Computed properties of LiPdGaH6 (P-31c)

LiPdGaH6 was built from LiPdGaF6 (P-31c) by replacing F by H.

Method
The geometry is from r2SCAN (VASP, 520 eV cutoff) under symmetry constraints. Values from the machine-learned potential PET-MAD-S 1.6 follow a separate relaxation.

Computing times, on virtual CPUs of a shared Intel Xeon server
Method | k-points | One run
r2SCAN (VASP) | 9×9×4 | 3.5 min on 4 CPUs
PET-MAD-S 1.6 | n/a | under 1 s on 1 CPU
One run is the wall time to compute the 18-atom cell from scratch, at fixed geometry with those k-points, plus any analysis of its bands, orbitals and charges, which differs between methods.

A machine-learned potential finds that this structure, once disturbed, distorts and gains at least 68 meV per atom. The density of states is a broadened average over interpolated bands, and can be 20% or more from the value at the Fermi level itself.

Structure
{"space_group": "P-31c (No. 163)", "abc_angstrom": [4.617, 4.617, 8.163], "angles": [90, 90, 120], "sites": [["Li", "2d", 0.6667, 0.3333, 0.25], ["H", "12i", 0.2881, 0.3299, 0.1201], ["Ga", "2c", 0.3333, 0.6667, 0.25], ["Pd", "2b", 0, 0, 0]]}

Properties
Formation energy (eV/atom): r2SCAN gives 0.033, PET-MAD-S 1.6 gives 0.055
Volume per atom (Å³): r2SCAN gives 8.37, PET-MAD-S 1.6 gives 8.63
Bulk modulus (GPa): PET-MAD-S 1.6 gives 58
Density of states within 0.4 eV of E_F (states/eV per atom): r2SCAN gives 0.13

It has no band gap in r2SCAN.

Stability
At 0 K, PET-MAD-S 1.6 finds it unstable, with imaginary vibration at the zone centre (down to 83i cm⁻¹). In r2SCAN it is unstable against its elements.